Monoclinic CoRuGeSi from first principles

CoRuGeSi was derived from CoNiGeSi (P21; itself made from CoSi by substitution) by replacing Ni by Ru.

How was it computed?
PBE: plane-wave DFT (our DFT code), gave the structure
PET-OMat-S: machine-learned potential, relaxed for itself
LDA: plane-wave DFT (VASP), at the PBE geometry

Computing times, on virtual CPUs of a shared Intel Xeon (Granite Rapids) server
Method | k-points | One run
PBE (our DFT code) | 8×8×8 | 2.2 min on 8 CPUs
LDA (VASP) | 8×8×8 | not given
PET-OMat-S | n/a | under 1 s on 1 CPU
One run is the wall time to compute the 8-atom cell from scratch, at fixed geometry with those k-points, plus any analysis of its bands, orbitals and charges, which differs between methods.

The density of states is a broadened average over interpolated bands, and can be 20% or more from the value at the Fermi level itself. The orbitals' densities at the program's own Fermi level add up to more than the PBE density of states. Two such values in three are over 10% too low, and some by half. The spins were started parallel, and another order may lie lower.

Where are the atoms?
The crystal is monoclinic (P21). Its primitive cell in POSCAR format:
CoRuGeSi
1.0
-0.0676 4.6773 0
0 0 4.7417
4.6998 -0.0257 0
Si Co Ru Ge
2 2 2 2
Direct
0.4087 0.6649 0.1688
0.5913 0.1649 0.8312
0.391 0.1306 0.3697
0.609 0.6306 0.6303
0.1292 0.364 0.8662
0.8708 0.864 0.1338
0.0938 0.8404 0.6553
0.9062 0.3404 0.3447

What does the calculation predict?
Property | Method and value
Formation energy (eV/atom) | PBE gives −0.371, PET-OMat-S gives −0.377
Spin moment per atom (μB) | PBE gives 0.24, LDA gives 0.15
Volume per atom (Å³) | PBE gives 13.03, PET-OMat-S gives 12.92
Bulk modulus (GPa) | PET-OMat-S gives 173
Density of states at E_F (states/eV per atom) | PBE gives 0.36, LDA gives 0.73

It has no band gap in PBE, and the states at the Fermi level are mainly Co d and Ru d.

What is known of its stability?
At 0 K, PET-OMat-S finds no imaginary vibration in a supercell of 64 atoms.